Relaxed structures: Mn3B2O6

In Mn3B2O6, one O atom in 24 (site 2 of 2) was replaced by N, F or As. All runs used one cell of 44 atoms, in which the atoms and the lattice relaxed.

Mn3B2O6 (Pnnm), spin-polarized, not the ground state, relaxed in HSE06:
{"group": "Pnnm", "cell": {"a": 4.644, "b": 5.691, "c": 8.729}, "sites": [["B", "4g", 0.0393, 0.7571, 0.5], ["Mn", "2a", 0, 0, 0], ["Mn", "4f", 0, 0.5, 0.1886], ["O", "4g", 0.2462, 0.182, 0.5], ["O", "8h", 0.1892, 0.7121, 0.3656]]}

Mn3B2O6 (Pnnm), spin-polarized, not the ground state, relaxed in PBEsol:
{"group": "Pnnm", "cell": {"a": 4.624, "b": 5.629, "c": 8.68}, "sites": [["B", "4g", 0.0387, 0.7584, 0.5], ["Mn", "2a", 0, 0, 0], ["Mn", "4f", 0, 0.5, 0.1892], ["O", "4g", 0.25, 0.1799, 0.5], ["O", "8h", 0.1901, 0.7124, 0.3641]]}

Mn3B2O6 (Pnnm), spin-polarized, not the ground state, relaxed in r2SCAN:
{"group": "Pnnm", "cell": {"a": 4.643, "b": 5.672, "c": 8.703}, "sites": [["B", "4g", 0.0384, 0.7574, 0.5], ["Mn", "2a", 0, 0, 0], ["Mn", "4f", 0, 0.5, 0.1888], ["O", "4g", 0.2482, 0.1821, 0.5], ["O", "8h", 0.1888, 0.713, 0.3649]]}

N substituting for O (site 2 of 2) in Mn3B2O6 (Pnnm), 1 in 24, spin-polarized, not the ground state, relaxed in HSE06:
44
Lattice="-4.6112 5.6515 0.0213 -4.6418 -5.6766 -0.0024 4.6089 0.0308 8.7492" pbc="T T T"
Mn -4.64 -5.672 0.004
O -5.805 -3.863 0.012
B -6.745 -1.481 0.037
Mn -4.614 -0.016 0.018
B -2.484 1.454 0.018
O -3.427 3.846 0.038
O -3.194 -4.493 1.147
O -1.423 -1.197 1.145
O -6.045 -1.232 1.212
O -3.188 1.194 1.188
Mn -4.59 -2.843 1.702
Mn -4.618 2.835 1.656
Mn -2.388 -0.076 2.725
Mn -6.937 -0.009 2.737
O -0.914 1.552 3.19
O -5.54 1.656 3.185
O -3.753 4.044 3.233
N -3.654 -1.797 3.26
Mn -2.386 -2.781 4.349
B -4.429 -1.416 4.416
B 0.168 -1.386 4.393
O -1.173 -1.093 4.411
O -5.748 -1.02 4.403
O -3.547 1.077 4.428
O 1.154 1.1 4.362
B -4.863 1.429 4.373
B -0.194 1.384 4.357
Mn -2.301 2.832 4.361
O -1 -3.896 5.486
O -0.877 1.636 5.539
O -3.736 -1.641 5.615
O 0.879 -1.597 5.559
Mn -2.333 0.019 6.044
Mn 2.299 0.026 6.022
Mn -0.033 -2.795 7.104
Mn -0.006 2.833 7.121
O -1.452 -1.168 7.611
O -3.216 1.226 7.571
O 1.435 1.216 7.59
O -1.428 4.476 7.573
O 1.165 -1.786 8.731
B 2.488 -1.433 8.726
B -2.512 1.469 8.744
O -1.188 1.818 8.741

N substituting for O (site 2 of 2) in Mn3B2O6 (Pnnm), 1 in 24, spin-polarized, not the ground state, relaxed in PBEsol:
44
Lattice="-4.6041 5.6043 0.0127 -4.6074 -5.607 0.0078 4.5864 0.0051 8.6692" pbc="T T T"
B -6.715 -1.455 0.033
Mn 0.004 0.01 0.035
B -2.46 1.46 0.033
O -3.441 3.805 0.025
O -5.737 -3.776 0.054
O -3.168 -4.428 1.165
O -6.013 -1.205 1.218
O -1.408 -1.179 1.162
O -3.174 1.188 1.202
Mn -4.607 2.809 1.647
Mn -4.599 -2.768 1.709
Mn -2.423 -0.105 2.704
Mn -6.914 0.006 2.713
O -0.908 1.54 3.128
O -5.507 1.624 3.136
N -3.66 -1.788 3.188
O -3.744 3.997 3.183
Mn -2.359 -2.761 4.301
O 1.152 1.023 4.327
B -0.193 1.346 4.309
B -4.831 1.395 4.333
Mn -2.298 2.796 4.303
B -4.422 -1.4 4.356
B 0.17 -1.362 4.359
O -5.751 -0.994 4.361
O -1.173 -1.046 4.376
O -3.504 1.045 4.385
O -0.974 -3.88 5.463
O 0.882 -1.597 5.532
O -0.881 1.624 5.494
O -3.727 -1.609 5.571
Mn -2.326 0.014 5.988
Mn 2.297 0.007 5.97
Mn -0.021 -2.787 7.034
Mn -0.01 2.808 7.036
O -1.437 -1.167 7.524
O -3.211 1.208 7.489
O 1.444 1.199 7.512
O -1.436 4.423 7.49
O 1.138 -1.795 8.671
B 2.472 -1.443 8.659
Mn -0.002 0.01 8.669
B -2.501 1.457 8.665
O -1.165 1.804 8.654

N substituting for O (site 2 of 2) in Mn3B2O6 (Pnnm), 1 in 24, spin-polarized, not the ground state, relaxed in r2SCAN:
44
Lattice="-4.6185 5.6434 0.0133 -4.6332 -5.6555 0.0062 4.6076 0.0114 8.7034" pbc="T T T"
O -5.782 -3.832 0.039
B -6.747 -1.466 0.034
Mn 0.003 0.009 0.02
B -2.474 1.462 0.026
O -3.442 3.846 0.027
O -3.186 -4.463 1.161
O -6.045 -1.225 1.214
O -1.421 -1.192 1.155
O -3.184 1.201 1.194
Mn -4.625 2.829 1.648
Mn -4.612 -2.807 1.704
Mn -2.411 -0.088 2.716
Mn -6.944 -0.002 2.725
N -3.672 -1.798 3.214
O -0.907 1.544 3.154
O -5.53 1.636 3.159
O -3.761 4.031 3.203
Mn -2.374 -2.785 4.323
O 1.152 1.055 4.343
B -0.192 1.362 4.329
Mn -2.305 2.819 4.329
B -4.438 -1.417 4.377
B 0.169 -1.381 4.374
O -1.172 -1.075 4.393
O -5.763 -1.021 4.375
O -3.531 1.065 4.4
B -4.852 1.411 4.35
O -0.979 -3.915 5.478
O 0.88 -1.605 5.543
O -0.879 1.628 5.511
O -3.744 -1.625 5.586
Mn -2.334 0.013 6.009
Mn 2.305 0.012 5.99
Mn -0.025 -2.804 7.066
Mn -0.007 2.826 7.071
O -3.216 1.219 7.526
O 1.448 1.212 7.545
O -1.442 4.451 7.524
O -1.45 -1.178 7.562
O 1.154 -1.793 8.701
B 2.482 -1.444 8.69
Mn -0.003 0.009 8.71
B -2.51 1.461 8.701
O -1.179 1.804 8.693

F substituting for O (site 2 of 2) in Mn3B2O6 (Pnnm), 1 in 24, spin-polarized, not the ground state, relaxed in HSE06:
44
Lattice="-4.6652 5.7155 0.038 -4.6565 -5.7085 -0.0558 4.6772 0.0682 8.7953" pbc="T T T"
O -3.539 -1.878 -0.022
B -2.202 -1.564 0
Mn -4.662 -0.07 0.031
O -3.514 3.875 0.031
Mn -0.077 -0.018 0.228
O -3.149 -4.525 1.102
O -3.131 1.185 1.138
O -1.515 -1.427 1.194
O -6.137 -1.267 1.151
Mn -4.805 -3.162 1.469
Mn -4.621 2.806 1.664
Mn -1.841 0.188 2.532
Mn -6.982 0.022 2.695
F -3.918 -1.389 3.166
O -5.514 1.67 3.23
O -3.76 4.116 3.235
O -0.823 1.962 3.375
B 0.186 -1.323 4.349
O -1.144 -0.974 4.309
Mn -2.23 -2.828 4.438
B -4.535 -1.268 4.429
O -5.829 -0.934 4.434
O -3.49 1.087 4.433
O 1.174 1.157 4.435
B -4.81 1.432 4.407
B -0.133 1.555 4.508
Mn -2.371 2.907 4.499
O -0.857 -4.011 5.534
O -3.749 -1.659 5.452
O 0.855 -1.559 5.542
O -0.854 1.695 5.674
Mn -2.312 0.095 6.057
Mn 2.314 0.058 6.099
Mn 0.036 -2.805 7.094
Mn -0.021 2.932 7.219
O -1.481 -1.129 7.59
O 1.396 1.246 7.585
O -3.177 1.305 7.587
O -1.49 4.538 7.677
O -1.198 -3.811 8.55
B -2.462 1.503 8.748
B 2.147 1.516 8.711
B -2.165 -1.409 8.765
O -1.126 1.814 8.774

F substituting for O (site 2 of 2) in Mn3B2O6 (Pnnm), 1 in 24, spin-polarized, not the ground state, relaxed in PBEsol:
44
Lattice="-4.62 5.6481 -0.0053 -4.6433 -5.6669 -0.0321 4.6668 0.0297 8.7158" pbc="T T T"
O -3.509 -1.834 0.036
B -6.796 -1.478 -0.03
B -2.171 -1.487 0.028
Mn -4.647 -0.032 0.023
O -5.782 1.776 -0.003
O -3.209 -4.493 1.135
O -6.094 -1.258 1.16
O -1.46 -1.229 1.198
O -3.158 1.208 1.16
Mn -4.724 -2.975 1.464
Mn -4.625 2.824 1.643
Mn -2.085 0.171 2.644
Mn -6.951 0.029 2.668
F -3.885 -1.459 3.112
O -3.725 4.058 3.146
O -5.457 1.612 3.168
O -0.766 1.784 3.203
B 0.17 -1.348 4.314
O -1.172 -1 4.286
O -3.397 0.956 4.294
B -4.728 1.336 4.324
B -4.514 -1.328 4.392
O -5.818 -1.002 4.364
O 1.223 1.08 4.387
B -0.097 1.465 4.391
Mn -2.334 2.826 4.378
Mn -2.175 -2.868 4.553
O -3.727 -1.691 5.432
O -0.78 -4.098 5.538
O 0.841 -1.593 5.515
O -0.842 1.652 5.549
Mn -2.249 0.028 5.984
Mn 2.3 -0.021 6.031
Mn 0.034 -2.8 7.036
Mn 0.001 2.827 7.098
O -1.43 -1.172 7.509
O -3.139 1.234 7.486
O 1.43 1.203 7.508
O -1.441 4.426 7.541
O -1.149 -3.859 8.578
B -2.45 1.456 8.676
B 2.156 1.47 8.664
O 1.183 3.85 8.702
Mn 0.039 5.646 8.652

F substituting for O (site 2 of 2) in Mn3B2O6 (Pnnm), 1 in 24, spin-polarized, not the ground state, relaxed in r2SCAN:
44
Lattice="-4.6607 5.6922 0.0308 -4.6518 -5.6849 -0.0589 4.6825 0.065 8.7624" pbc="T T T"
O -3.547 -1.869 -0.009
B -2.207 -1.556 0.008
Mn -4.661 -0.065 0.029
O -3.521 3.862 0.025
Mn -0.089 -0.011 0.255
O -3.154 -4.509 1.1
O -6.134 -1.268 1.147
O -3.128 1.183 1.136
O -1.516 -1.417 1.203
Mn -4.792 -3.126 1.467
Mn -4.609 2.797 1.651
Mn -1.859 0.198 2.534
Mn -6.969 0.02 2.677
F -3.909 -1.381 3.121
O -5.502 1.651 3.194
O -3.755 4.099 3.206
O -0.814 1.955 3.361
B 0.188 -1.315 4.33
O -1.147 -0.967 4.292
Mn -2.219 -2.822 4.408
B -4.526 -1.267 4.392
O -5.825 -0.936 4.402
O -3.466 1.072 4.388
O 1.189 1.141 4.413
B -4.79 1.417 4.369
B -0.12 1.54 4.493
Mn -2.362 2.893 4.491
O -3.737 -1.656 5.418
O -0.839 -4.003 5.509
O 0.86 -1.548 5.526
O -0.841 1.673 5.662
Mn -2.305 0.082 6.027
Mn 2.325 0.054 6.078
Mn 0.046 -2.796 7.062
Mn -0.014 2.927 7.183
O -1.47 -1.132 7.548
O 1.404 1.248 7.544
O -3.159 1.309 7.537
O -1.487 4.51 7.638
O -1.177 -3.801 8.512
B -2.159 -1.407 8.724
B -2.45 1.495 8.704
B 2.158 1.508 8.673
O -1.11 1.806 8.741

As substituting for O (site 2 of 2) in Mn3B2O6 (Pnnm), 1 in 24, spin-polarized, not the ground state, relaxed in PBEsol:
44
Lattice="-4.5562 5.5621 0.0993 -4.7892 -5.7524 -0.0296 4.6075 0.1938 8.755" pbc="T T T"
B -2.495 1.371 0.036
B -7.152 1.244 0.088
O -5.81 1.57 0.149
Mn -4.626 -0.206 0.483
O -3.354 -4.623 1.126
O -1.419 -1.171 1.057
O -6.26 -1.469 1.194
O -3.115 1.233 1.279
Mn -4.936 -3.184 1.501
Mn -4.627 2.772 1.756
Mn -2.059 0.068 2.697
As -3.845 -1.518 2.827
Mn -6.997 -0.093 2.812
O -0.857 1.658 3.226
O -5.519 1.58 3.3
O -3.759 4.051 3.267
Mn -2.425 -2.789 4.434
B 0.104 -1.262 4.351
O -1.23 -0.89 4.37
O 1.195 1.112 4.412
B -0.131 1.466 4.416
B -4.824 1.406 4.5
Mn -2.334 2.871 4.517
B -4.702 -1.326 4.639
O -3.472 1.141 4.554
O -6.049 -1.056 4.653
O 0.774 -1.515 5.539
O -1.014 -3.898 5.562
O -0.84 1.717 5.585
O -3.905 -1.58 5.731
Mn -2.35 0.05 6.077
Mn 2.184 0.14 6.091
Mn -0.078 -2.663 7.073
Mn -0.022 2.793 7.205
O -1.555 -1.178 7.581
O -3.215 1.24 7.628
O -1.391 4.432 7.578
O 1.376 1.226 7.67
Mn -4.698 -0.076 8.545
O 1.127 -1.69 8.632
O -1.324 -3.88 8.676
B -2.291 -1.469 8.72
B 2.453 -1.324 8.666
O 1.17 3.898 8.729
